Relaxed structures: CoAgCu2

Biaxial strain was applied to CoAgCu2 in the (001) plane. Positive strain is tensile. Indices refer to the conventional cell of the ordered crystal (C2/m). The atoms and the rest of the lattice relaxed, so that the only stress is the imposed one.

CoAgCu2 (C2/m), +1% biaxial strain in the (001) plane, spin-polarized, relaxed in PBE (GPAW):
{"group": "C2/m", "cell": {"a": 8.752, "b": 2.653, "c": 4.692, "beta": 100.07}, "sites": [["Ag", "2c", 0, 0, 0.5], ["Co", "2b", 0, 0.5, 0], ["Cu", "4i", 0.2437, 0, 0.2306]]}

CoAgCu2 (C2/m), +2% biaxial strain in the (001) plane, spin-polarized, relaxed in PBE (GPAW):
{"group": "C2/m", "cell": {"a": 8.839, "b": 2.679, "c": 4.645, "beta": 101.06}, "sites": [["Ag", "2c", 0, 0, 0.5], ["Co", "2b", 0, 0.5, 0], ["Cu", "4i", 0.243, 0, 0.2318]]}

CoAgCu2 (C2/m), +3% biaxial strain in the (001) plane, spin-polarized, relaxed in PBE (GPAW):
{"group": "C2/m", "cell": {"a": 8.926, "b": 2.705, "c": 4.603, "beta": 102.11}, "sites": [["Ag", "2c", 0, 0, 0.5], ["Co", "2b", 0, 0.5, 0], ["Cu", "4i", 0.2424, 0, 0.2328]]}

CoAgCu2 (C2/m), +3% biaxial strain in the (001) plane, other dimensions held, spin-polarized, relaxed in PBE (GPAW):
{"group": "C2/m", "cell": {"a": 8.925, "b": 2.705, "c": 4.746, "beta": 99.44}, "sites": [["Ag", "2c", 0, 0, 0.5], ["Co", "2b", 0, 0.5, 0], ["Cu", "4i", 0.2434, 0, 0.229]]}
